Tetragonal CoSiGe from first principles

This crystal was modelled from CoSi2 (Fm-3m) by making a 2 + 2 superlattice of Si and Ge (001) planes.

r2SCAN: meta-GGA DFT (VASP), gave the structure
PBEsol: plane-wave DFT (VASP), relaxed for itself
SevenNet-0: machine-learned potential, relaxed for itself

Computing times, on virtual CPUs of a shared Intel Xeon server
Method | k-points | One run
r2SCAN (VASP) | 8×8×3 | 3.3 min on 4 CPUs
PBEsol (VASP) | 8×8×3 | 3.4 min on 1 CPU
SevenNet-0 | n/a | under 1 s on 1 CPU
One run is the wall time to compute the 12-atom cell from scratch, at fixed geometry with those k-points, plus any analysis of its bands, orbitals and charges, which differs between methods.

The properties listed below are for a state with no moment on Co. The density of states is a broadened average over interpolated bands, and can be 20% or more from the value at the Fermi level itself.

Formation energy (eV/atom): r2SCAN gives −0.211, PBEsol gives −0.383, SevenNet-0 gives −0.337
Volume per atom (Å³): r2SCAN gives 13.52, PBEsol gives 13.50, SevenNet-0 gives 13.90
Bulk modulus (GPa): r2SCAN gives 160, PBEsol gives 162, SevenNet-0 gives 128
Density of states within 0.4 eV of E_F (states/eV per atom): r2SCAN gives 0.40, PBEsol gives 0.44
Shear modulus (GPa): r2SCAN gives 61, PBEsol gives 60, SevenNet-0 gives 23
Debye temperature from elasticity (K): r2SCAN gives 429, PBEsol gives 424, SevenNet-0 gives 264

It has no band gap in r2SCAN. The hybrid HSE12s in the program VASP has no result, as it failed a test of convergence.

At 0 K, PBEsol finds no imaginary vibration at the zone centre.

The crystal is tetragonal (P4/mmm). Its primitive cell in extended XYZ format, in Å:
12
Lattice="3.853 0 0 0 3.853 0 0 0 10.927" pbc="T T T"
Ge 1.927 0 1.288
Ge 0 1.927 4.175
Ge 0 1.927 1.288
Ge 1.927 0 4.175
Si 1.927 0 6.909
Si 0 1.927 9.481
Si 0 1.927 6.909
Si 1.927 0 9.481
Co 0 0 10.755
Co 0 0 5.636
Co 1.927 1.927 2.732
Co 1.927 1.927 8.195